Relaxed structures: Y4AlSiNO8

In Y4AlSiNO8, every Y atom was replaced by Sc, La or Lu. Each began in the structure of Y4AlSiNO8, and the atoms and the lattice relaxed within its symmetry.

Sc4AlSiNO8 (P21/c), relaxed in r2SCAN:
{"group": "P2_1/c", "cell": {"a": 7.085, "b": 9.846, "c": 10.431, "beta": 108.72}, "sites": [["Al", "4e", 0.2623, 0.1736, 0.8655], ["N", "4e", 0.0372, 0.249, 0.8829], ["O", "4e", 0.0786, 0.5242, 0.8939], ["O", "4e", 0.1796, 0.7092, 0.4575], ["O", "4e", 0.1853, 0.5077, 0.6373], ["O", "4e", 0.244, 0.2367, 0.2157], ["O", "4e", 0.2854, 0.0039, 0.8268], ["O", "4e", 0.3515, 0.7296, 0.7335], ["O", "4e", 0.4221, 0.2333, 0.019], ["O", "4e", 0.4338, 0.5125, 0.1071], ["Sc", "4e", 0.0108, 0.6047, 0.2798], ["Sc", "4e", 0.167, 0.1194, 0.5577], ["Sc", "4e", 0.3545, 0.6263, 0.9241], ["Sc", "4e", 0.4718, 0.105, 0.1963], ["Si", "4e", 0.1673, 0.6717, 0.6066]]}

Sc4AlSiNO8 (P21/c), relaxed in HSE06:
{"group": "P2_1/c", "cell": {"a": 7.085, "b": 9.838, "c": 10.422, "beta": 108.75}, "sites": [["Al", "4e", 0.2614, 0.1739, 0.8655], ["N", "4e", 0.0372, 0.25, 0.3834], ["O", "4e", 0.0799, 0.5244, 0.8949], ["O", "4e", 0.1804, 0.7082, 0.4577], ["O", "4e", 0.1855, 0.5083, 0.6384], ["O", "4e", 0.2437, 0.2362, 0.2159], ["O", "4e", 0.2837, 0.0046, 0.8248], ["O", "4e", 0.3509, 0.7301, 0.7339], ["O", "4e", 0.4217, 0.2325, 0.0193], ["O", "4e", 0.4346, 0.5122, 0.107], ["Sc", "4e", 0.0104, 0.6042, 0.2795], ["Sc", "4e", 0.1677, 0.1187, 0.5584], ["Sc", "4e", 0.3549, 0.627, 0.9249], ["Sc", "4e", 0.472, 0.1051, 0.1969], ["Si", "4e", 0.1671, 0.672, 0.6069]]}

La4AlSiNO8 (P21/c), relaxed in r2SCAN:
{"group": "P2_1/c", "cell": {"a": 8.086, "b": 10.953, "c": 11.324, "beta": 110.51}, "sites": [["Al", "4e", 0.2625, 0.1958, 0.8665], ["La", "4e", 0.024, 0.5905, 0.2877], ["La", "4e", 0.1698, 0.1274, 0.5722], ["La", "4e", 0.3423, 0.6296, 0.9238], ["La", "4e", 0.4671, 0.077, 0.1855], ["N", "4e", 0.0504, 0.2391, 0.8751], ["O", "4e", 0.0746, 0.5175, 0.9007], ["O", "4e", 0.1619, 0.7134, 0.4859], ["O", "4e", 0.2045, 0.5532, 0.677], ["O", "4e", 0.2669, 0.2111, 0.238], ["O", "4e", 0.2814, 0.0437, 0.8212], ["O", "4e", 0.2903, 0.7189, 0.2365], ["O", "4e", 0.4144, 0.2305, 0.0169], ["O", "4e", 0.4297, 0.0029, 0.6059], ["Si", "4e", 0.149, 0.6947, 0.6265]]}

La4AlSiNO8 (P21/c), relaxed in HSE06:
{"group": "P2_1/c", "cell": {"a": 8.063, "b": 10.929, "c": 11.325, "beta": 110.46}, "sites": [["Al", "4e", 0.2622, 0.1949, 0.8666], ["La", "4e", 0.0234, 0.5914, 0.2861], ["La", "4e", 0.1699, 0.1269, 0.5719], ["La", "4e", 0.3425, 0.6298, 0.9239], ["La", "4e", 0.4678, 0.078, 0.1871], ["N", "4e", 0.0506, 0.2399, 0.8762], ["O", "4e", 0.0749, 0.5182, 0.9011], ["O", "4e", 0.1635, 0.7119, 0.4862], ["O", "4e", 0.2042, 0.5525, 0.6777], ["O", "4e", 0.2661, 0.212, 0.2379], ["O", "4e", 0.2806, 0.0429, 0.8201], ["O", "4e", 0.2903, 0.7198, 0.2366], ["O", "4e", 0.4148, 0.2291, 0.0169], ["O", "4e", 0.4297, 0.0028, 0.6053], ["Si", "4e", 0.1491, 0.6939, 0.6262]]}

Lu4AlSiNO8 (P21/c), relaxed in r2SCAN:
{"group": "P2_1/c", "cell": {"a": 7.439, "b": 10.219, "c": 10.715, "beta": 109.24}, "sites": [["Al", "4e", 0.2586, 0.1823, 0.867], ["Lu", "4e", 0.0139, 0.5996, 0.2804], ["Lu", "4e", 0.1734, 0.118, 0.5677], ["Lu", "4e", 0.3488, 0.6287, 0.9217], ["Lu", "4e", 0.4697, 0.0946, 0.1928], ["N", "4e", 0.041, 0.2472, 0.8859], ["O", "4e", 0.077, 0.5266, 0.8974], ["O", "4e", 0.1828, 0.7032, 0.4658], ["O", "4e", 0.1897, 0.5221, 0.6513], ["O", "4e", 0.2491, 0.2271, 0.2238], ["O", "4e", 0.2802, 0.0201, 0.8211], ["O", "4e", 0.3324, 0.7459, 0.7331], ["O", "4e", 0.4194, 0.2306, 0.0186], ["O", "4e", 0.4336, 0.5076, 0.1068], ["Si", "4e", 0.1616, 0.6787, 0.611]]}

Lu4AlSiNO8 (P21/c), relaxed in HSE06:
{"group": "P2_1/c", "cell": {"a": 7.463, "b": 10.242, "c": 10.743, "beta": 109.29}, "sites": [["Al", "4e", 0.2583, 0.1826, 0.8669], ["Lu", "4e", 0.0136, 0.5991, 0.2803], ["Lu", "4e", 0.1729, 0.1182, 0.5679], ["Lu", "4e", 0.3491, 0.6294, 0.9228], ["Lu", "4e", 0.4701, 0.0943, 0.1934], ["N", "4e", 0.0414, 0.247, 0.8856], ["O", "4e", 0.078, 0.5262, 0.898], ["O", "4e", 0.1818, 0.7031, 0.4669], ["O", "4e", 0.1903, 0.5231, 0.6524], ["O", "4e", 0.2498, 0.2266, 0.2246], ["O", "4e", 0.2792, 0.0211, 0.8199], ["O", "4e", 0.3302, 0.747, 0.7336], ["O", "4e", 0.4189, 0.2296, 0.0185], ["O", "4e", 0.4339, 0.5067, 0.1066], ["Si", "4e", 0.161, 0.679, 0.6118]]}

Sc4AlSiNO8 (P21/c), held on the lattice of Y4AlSiNO8, relaxed in PBEsol:
{"group": "P2_1/c", "cell": {"a": 7.578, "b": 10.363, "c": 10.801, "beta": 109.58}, "sites": [["Al", "4e", 0.2917, 0.1813, 0.8648], ["N", "4e", 0.0841, 0.2376, 0.3876], ["O", "4e", 0.0829, 0.5298, 0.9104], ["O", "4e", 0.1256, 0.5252, 0.6519], ["O", "4e", 0.131, 0.7064, 0.4623], ["O", "4e", 0.2715, 0.0119, 0.8154], ["O", "4e", 0.2805, 0.7452, 0.7353], ["O", "4e", 0.3046, 0.2474, 0.2162], ["O", "4e", 0.4392, 0.5122, 0.1053], ["O", "4e", 0.4745, 0.219, 0.0169], ["Sc", "4e", 0.0298, 0.5961, 0.2828], ["Sc", "4e", 0.1566, 0.1117, 0.561], ["Sc", "4e", 0.3495, 0.6193, 0.9336], ["Sc", "4e", 0.4853, 0.6287, 0.2983], ["Si", "4e", 0.1089, 0.6775, 0.6077]]}

Sc4AlSiNO8 (P21/c), held on the lattice of Y4AlSiNO8, relaxed in r2SCAN:
{"group": "P2_1/c", "cell": {"a": 7.607, "b": 10.403, "c": 10.846, "beta": 109.6}, "sites": [["Al", "4e", 0.2904, 0.1804, 0.8645], ["N", "4e", 0.0816, 0.2401, 0.3852], ["O", "4e", 0.0826, 0.5281, 0.9092], ["O", "4e", 0.1274, 0.5256, 0.6507], ["O", "4e", 0.1307, 0.7083, 0.4648], ["O", "4e", 0.2719, 0.0116, 0.8182], ["O", "4e", 0.2823, 0.7443, 0.7358], ["O", "4e", 0.3029, 0.2484, 0.2166], ["O", "4e", 0.4413, 0.5141, 0.1065], ["O", "4e", 0.4707, 0.2195, 0.0156], ["Sc", "4e", 0.0291, 0.5952, 0.2836], ["Sc", "4e", 0.1524, 0.1152, 0.5587], ["Sc", "4e", 0.3502, 0.6202, 0.9347], ["Sc", "4e", 0.4871, 0.6282, 0.298], ["Si", "4e", 0.1114, 0.6775, 0.6096]]}

Sc4AlSiNO8 (P21/c), held on the lattice of Y4AlSiNO8, relaxed in HSE06:
{"group": "P2_1/c", "cell": {"a": 7.594, "b": 10.385, "c": 10.843, "beta": 109.57}, "sites": [["Al", "4e", 0.2907, 0.1803, 0.8642], ["N", "4e", 0.0819, 0.2393, 0.3845], ["O", "4e", 0.0826, 0.5283, 0.9097], ["O", "4e", 0.1258, 0.5258, 0.6513], ["O", "4e", 0.1303, 0.7076, 0.4659], ["O", "4e", 0.2727, 0.0112, 0.8186], ["O", "4e", 0.2813, 0.7438, 0.7367], ["O", "4e", 0.304, 0.2495, 0.2164], ["O", "4e", 0.4409, 0.5142, 0.1059], ["O", "4e", 0.4703, 0.2196, 0.0156], ["Sc", "4e", 0.0302, 0.5952, 0.2844], ["Sc", "4e", 0.1528, 0.1147, 0.5579], ["Sc", "4e", 0.35, 0.6201, 0.9353], ["Sc", "4e", 0.4868, 0.6293, 0.2985], ["Si", "4e", 0.1105, 0.6774, 0.6103]]}
